Relaxed structures: Zr2Ti3N5

One point defect at a time was put into Zr2Ti3N5: Ti vacancy (site 1 of 2); Zr vacancy; H interstitial. The perfect cell has 40 atoms. Its lattice was held, and the atoms relaxed.

Zr2Ti3N5 (R-3m), relaxed in PBEsol:
{"group": "R-3m", "cell": {"a": 3.077, "c": 37.679}, "sites": [["N", "3b", 0, 0, 0.5], ["N", "6c", 0, 0, 0.094], ["N", "6c", 0, 0, 0.3019], ["Ti", "3a", 0, 0, 0], ["Ti", "6c", 0, 0, 0.3964], ["Zr", "6c", 0, 0, 0.2028]]}

A neutral Ti vacancy (site 1 of 2) in Zr2Ti3N5 (R-3m), 40-atom cell, relaxed in PBEsol:
{"group": "R3m", "cell": {"a": 6.153, "c": 37.679}, "sites": [["N", "3a", 0, 0, 0.0942], ["N", "3a", 0, 0, 0.3017], ["N", "3a", 0, 0, 0.5008], ["N", "3a", 0, 0, 0.6976], ["N", "3a", 0, 0, 0.9061], ["N", "9b", 0.001, 0.5005, 0.0941], ["N", "9b", 0.0035, 0.5017, 0.5005], ["N", "9b", 0.0147, 0.5073, 0.9044], ["N", "9b", 0.1678, 0.3356, 0.0313], ["N", "9b", 0.1732, 0.3465, 0.636], ["Ti", "3a", 0, 0, 0.002], ["Ti", "3a", 0, 0, 0.3958], ["Ti", "9b", 0.0003, 0.5001, 0.6038], ["Ti", "9b", 0.0032, 0.5016, 0.3965], ["Ti", "9b", 0.1717, 0.3434, 0.3314], ["Zr", "3a", 0, 0, 0.2013], ["Zr", "3a", 0, 0, 0.7974], ["Zr", "9b", 0.0039, 0.502, 0.2045], ["Zr", "9b", 0.1671, 0.3342, 0.1307]]}

A neutral Zr vacancy in Zr2Ti3N5 (R-3m), 40-atom cell, relaxed in PBEsol:
{"group": "R3m", "cell": {"a": 6.153, "c": 37.679}, "sites": [["N", "3a", 0, 0, 0.0947], ["N", "3a", 0, 0, 0.3015], ["N", "3a", 0, 0, 0.5005], ["N", "3a", 0, 0, 0.6983], ["N", "3a", 0, 0, 0.9054], ["N", "9b", 0.0007, 0.5003, 0.6982], ["N", "9b", 0.0028, 0.5014, 0.0947], ["N", "9b", 0.0107, 0.5054, 0.4991], ["N", "9b", 0.1673, 0.3346, 0.635], ["N", "9b", 0.1706, 0.3411, 0.2394], ["Ti", "3a", 0, 0, 0.3967], ["Ti", "3a", 0, 0, 0.6056], ["Ti", "3a", 0, 0, 0.9995], ["Ti", "9b", 0.0029, 0.5015, 0.0001], ["Ti", "9b", 0.1681, 0.3362, 0.7298], ["Ti", "9b", 0.1716, 0.3433, 0.9353], ["Zr", "3a", 0, 0, 0.7957], ["Zr", "9b", 0.0038, 0.5019, 0.7988], ["Zr", "9b", 0.1667, 0.3335, 0.5361]]}

A neutral H interstitial in Zr2Ti3N5 (R-3m), 40-atom cell, relaxed in PBEsol:
{"group": "R3m", "cell": {"a": 6.153, "c": 37.679}, "sites": [["H", "3a", 0, 0, 0.1482], ["N", "3a", 0, 0, 0.091], ["N", "3a", 0, 0, 0.3021], ["N", "3a", 0, 0, 0.4995], ["N", "3a", 0, 0, 0.6979], ["N", "3a", 0, 0, 0.9061], ["N", "9b", 0.0012, 0.5006, 0.9061], ["N", "9b", 0.0022, 0.5011, 0.0942], ["N", "9b", 0.0158, 0.5079, 0.5013], ["N", "9b", 0.167, 0.334, 0.031], ["N", "9b", 0.167, 0.334, 0.6352], ["Ti", "3a", 0, 0, 0], ["Ti", "3a", 0, 0, 0.3961], ["Ti", "3a", 0, 0, 0.6037], ["Ti", "9b", 0.1668, 0.3336, 0.7292], ["Ti", "9b", 0.1671, 0.3342, 0.3332], ["Ti", "9b", 0.1674, 0.3348, 0.937], ["Zr", "3a", 0, 0, 0.203], ["Zr", "3a", 0, 0, 0.7973], ["Zr", "9b", 0.0004, 0.5002, 0.2034], ["Zr", "9b", 0.0042, 0.5021, 0.7972]]}
